Relaxed structures: LiNiP

Films of LiNiP with (100) faces were cut to different thicknesses. Each has the bulk's composition, and bare surfaces. Indices refer to the conventional cell of the ordered crystal (P4/nmm). The in-plane lattice was held at the bulk's, and all atoms relaxed.

The (100) surface of LiNiP (P4/nmm), 3.7 Å film, relaxed in PBE (VASP):
6
Lattice="3.7254 0 0 0 5.8341 0 0 0 14.8627" pbc="T T F"
P 1.863 1.215 6.465
Li 1.863 3.773 6.593
Ni 0 0.188 6.668
Ni 1.863 5.646 8.195
Li 0 2.061 8.269
P 0 4.619 8.398

The (100) surface of LiNiP (P4/nmm), 5.6 Å film, relaxed in PBE (VASP):
9
Lattice="3.7254 0 0 0 5.8341 0 0 0 16.7254" pbc="T T F"
P 1.863 1.145 6.378
Li 1.863 3.849 6.539
Ni 0 0.156 6.691
Li 0 2.027 8.363
P 0 4.526 8.363
Ni 1.863 5.803 8.363
Ni 0 0.156 10.035
Li 1.863 3.849 10.187
P 1.863 1.145 10.348

The (100) surface of LiNiP (P4/nmm), 7.5 Å film, relaxed in PBE (VASP):
12
Lattice="3.7254 0 0 0 5.8341 0 0 0 18.5882" pbc="T T F"
P 1.863 1.202 6.36
Li 1.863 3.862 6.558
Ni 0 0.21 6.667
Ni 1.863 0.009 8.333
P 0 4.583 8.326
Li 0 2.01 8.429
Li 1.863 3.824 10.159
P 1.863 1.251 10.262
Ni 0 5.825 10.255
Ni 1.863 5.624 11.921
Li 0 1.972 12.03
P 0 4.632 12.228

The (100) surface of LiNiP (P4/nmm), 9.3 Å film, relaxed in PBE (VASP):
15
Lattice="3.7254 0 0 0 5.8341 0 0 0 20.4509" pbc="T T F"
P 1.863 1.184 6.388
Li 1.863 3.831 6.565
Ni 0 0.165 6.666
P 0 4.537 8.333
Ni 1.863 5.82 8.339
Li 0 1.993 8.414
P 1.863 1.253 10.225
Li 1.863 3.865 10.225
Ni 0 5.809 10.225
Li 0 1.993 12.037
P 0 4.537 12.118
Ni 1.863 5.82 12.111
Ni 0 0.165 13.785
Li 1.863 3.831 13.886
P 1.863 1.184 14.063
